Relaxed structures: CuGaSe2

The amount of Mo in CuGaSe2 was varied, by putting it in place of one Ga atom in cells of 32 and 16 atoms. In each cell the atoms and the lattice relaxed.

Mo substituting for Ga in CuGaSe2 (I-42d), 12.5% Mo, spin-polarized, relaxed in r2SCAN (VASP):
{"group": "I-4", "cell": {"a": 7.927, "c": 22.321}, "sites": [["Cu", "4e", 0, 0, 0.2478], ["Cu", "4f", 0, 0.5, 0.5002], ["Cu", "8g", 0.2482, 0.2489, 0.8749], ["Ga", "2b", 0, 0, 0.5], ["Ga", "2c", 0, 0.5, 0.25], ["Ga", "2d", 0, 0.5, 0.75], ["Ga", "8g", 0.2439, 0.2489, 0.6257], ["Mo", "2a", 0, 0, 0], ["Se", "8g", 0.0006, 0.2498, 0.1869], ["Se", "8g", 0.0006, 0.253, 0.9371], ["Se", "8g", 0.0025, 0.2513, 0.4375], ["Se", "8g", 0.0066, 0.7538, 0.6888]]}

Mo substituting for Ga in CuGaSe2 (I-42d), 12.5% Mo, spin-polarized, relaxed in PBEsol (GPAW):
{"group": "I-4", "cell": {"a": 7.9, "c": 22.305}, "sites": [["Cu", "4e", 0, 0, 0.2485], ["Cu", "4f", 0, 0.5, 0.5002], ["Cu", "8g", 0.248, 0.7514, 0.1248], ["Ga", "2b", 0, 0, 0.5], ["Ga", "2c", 0, 0.5, 0.25], ["Ga", "2d", 0, 0.5, 0.75], ["Ga", "8g", 0.2441, 0.2501, 0.6255], ["Mo", "2a", 0, 0, 0], ["Se", "8g", 0.002, 0.7534, 0.187], ["Se", "8g", 0.0041, 0.2522, 0.9384], ["Se", "8g", 0.0046, 0.254, 0.4376], ["Se", "8g", 0.0098, 0.7557, 0.6884]]}

Mo substituting for Ga in CuGaSe2 (I-42d), 25% Mo, spin-polarized, relaxed in r2SCAN (VASP):
16
Lattice="2.8 2.7975 -5.6082 2.8 2.7975 5.6082 5.6124 -5.6073 0" pbc="T T T"
Cu 2.82 2.775 -5.606
Se 7.057 -1.44 -4.19
Se 4.194 1.372 -4.215
Ga 5.609 -2.807 -2.786
Cu 2.803 -0.003 -2.802
Se 4.201 -1.393 -1.395
Se 9.825 -1.36 -1.421
Se 6.993 1.342 -1.421
Se 1.405 1.387 -1.395
Ga 8.405 -2.752 0
Cu 5.587 0.016 0.002
Ga 8.413 2.733 0
Se 6.962 -1.376 1.418
Se 4.212 1.42 1.393
Cu 5.609 -2.807 2.796
Mo 2.803 -0.003 2.797

Mo substituting for Ga in CuGaSe2 (I-42d), 25% Mo, spin-polarized, relaxed in PBEsol (GPAW):
16
Lattice="2.7912 2.7774 -5.5987 2.7912 2.7774 5.5987 5.6007 -5.573 0" pbc="T T T"
Se 7.068 -1.441 -4.184
Se 4.164 1.383 -4.187
Ga 5.596 -2.791 -2.775
Cu 2.796 -0.005 -2.8
Se 4.189 -1.355 -1.393
Se 9.825 -1.348 -1.443
Se 1.403 1.346 -1.393
Se 6.949 1.32 -1.443
Ga 8.391 -2.74 0.006
Cu 5.571 0.012 -0.001
Ga 8.384 2.712 0.006
Se 6.915 -1.364 1.415
Se 4.219 1.385 1.412
Cu 5.596 -2.791 2.794
Mo 2.796 -0.005 2.791
Cu 2.812 2.757 5.597
